Ag2CuTi (P3m1)

Ag2CuTi was derived from Ag2CuAl (P3m1; itself made from Ag by substitution) by replacing Al by Ti.

How was it computed?
The geometry is from PBEsol (420 eV cutoff) under symmetry constraints. Values from the machine-learned potential PET-OMat-S follow a separate relaxation.

Computing times, on virtual CPUs of a shared Intel Xeon (Granite Rapids) server
Method | k-points | One run
PBEsol | 15×15×4 | 49 s on 1 CPU
PET-OMat-S | n/a | under 1 s on 1 CPU
One run is the wall time to compute the 4-atom cell from scratch, at fixed geometry with those k-points, plus any analysis of its bands, orbitals and charges, which differs between methods.

The plasma energy is the unscreened one, from the bands' slopes on the Fermi surface, which was sampled on a fine grid of its own, and not on the k-mesh. It is not the plasmon's energy, which is shifted by transitions between bands. Among metals that have been measured, Drude fits to optical data mostly come within 10% of such values for simple and noble metals. They are up to about 40% lower for transition metals and their compounds, and lower still for strongly correlated ones. The mean over directions is a root mean square, and can be far from the value in any one direction: here the values in the basal plane and along c differ by a factor of up to 1.9. The product ρλ of resistivity and mean free path follows from the Fermi surface alone, which was sampled on a fine grid of its own, and not on the k-mesh. It assumes one mean free path λ for all electrons, and gives neither ρ nor λ by itself. The smaller it is, the less resistivity a thin film's or wire's surfaces add. As a guide to real films it is rough: among metals that have been measured, fits to resistivity against thickness match it for some, and are larger for most, at times tenfold. The mean over directions is a harmonic one, and can be far from the value in any one direction: here the values in the basal plane and along c differ by a factor of up to 3.8.

Where are the atoms?
{"space_group": "P3m1 (No. 156)", "abc_angstrom": [2.79, 2.79, 9.12], "angles": [90, 90, 120], "sites": [["Ti", "1a", 0, 0, 0.0147], ["Cu", "1b", 0.3333, 0.6667, 0.247], ["Ag", "1a", 0, 0, 0.486], ["Ag", "1c", 0.6667, 0.3333, 0.7523]]}

What is known of its stability?
At 0 K, PET-OMat-S finds no imaginary vibration in a supercell of 64 atoms. In PBEsol it is unstable against its elements.

What does the calculation predict?
Method | Formation energy (eV/atom) | Volume per atom (Å³) | Drude plasma energy (mean over directions), in eV | Resistivity times mean free path, ρλ (mean over directions), in 10⁻¹⁶ Ω m²
PBEsol | 0.077 | 15.37 | 4.91 | 11.86
PET-OMat-S | 0.069 | 16.20 | n/a | n/a

It has no band gap in PBEsol, and the states at the Fermi level are mainly Ti d.